Crystal record: B6AlPSb6 (Imm2)

B6AlPSb6 was modelled from Ga6AlAsSb6 (Imm2; itself made from GaSb by substitution) by replacing As by P, then replacing Ga by B.

The geometry is from r2SCAN (our DFT code, 500 eV cutoff) under symmetry constraints. Single-point runs followed with the hybrid HSE06 (our DFT code). Values from PBEsol (our DFT code) follow a separate relaxation.

Computing times, on virtual CPUs of a shared Intel Xeon server
Method | k-points | One run
r2SCAN (our DFT code) | 7×7×7 | 3.6 min on 2 CPUs
r2SCAN (VASP) | 7×7×7 | not given
PBEsol (our DFT code) | 7×7×7 | 3.1 min on 1 CPU
HISS (our DFT code) | 4×4×4 | 2.2 min on 2 CPUs
HSE06 (our DFT code) | 7×7×7 | 90 s on 16 CPUs
One run is the wall time to compute the 14-atom cell from scratch, at fixed geometry with those k-points, plus any analysis of its bands, orbitals and charges, which differs between methods.

Spin-orbit coupling is left out of the properties listed below, though the crystal holds Sb. The formation energy's elemental references include orthorhombic P.

data_B6AlPSb6
_symmetry_space_group_name_H-M 'Imm2'
_symmetry_Int_Tables_number 44
_cell_length_a 3.733
_cell_length_b 25.996
_cell_length_c 5.322
_cell_angle_alpha 90
_cell_angle_beta 90
_cell_angle_gamma 90
loop_
_atom_site_label
_atom_site_fract_x
_atom_site_fract_y
_atom_site_fract_z
Al1 0 0 0.944
B1 0 0.2875 0.0096
B2 0 0.146 0.0098
B3 0 0.4319 0.0073
P1 0 0.5 0.1835
Sb1 0 0.2162 0.2609
Sb2 0 0.3589 0.2625
Sb3 0 0.076 0.2611

Band gap (eV): r2SCAN gives 0.80, HSE06 gives 1.16, PBEsol gives 0.54
Formation energy (eV/atom): r2SCAN gives 0.202, PBEsol gives 0.261
Volume per atom (Å³): r2SCAN gives 18.45, PBEsol gives 18.17
Harmonic-mean electron mass (m_e): r2SCAN gives 0.329, HSE06 gives 0.316, PBEsol gives 0.323

In r2SCAN the gap is indirect; the valence edge is mainly B p and Sb p.

At 0 K, the machine-learned potential SevenNet-0 finds no imaginary vibration in a supercell of 56 atoms. In r2SCAN it is unstable against its elements.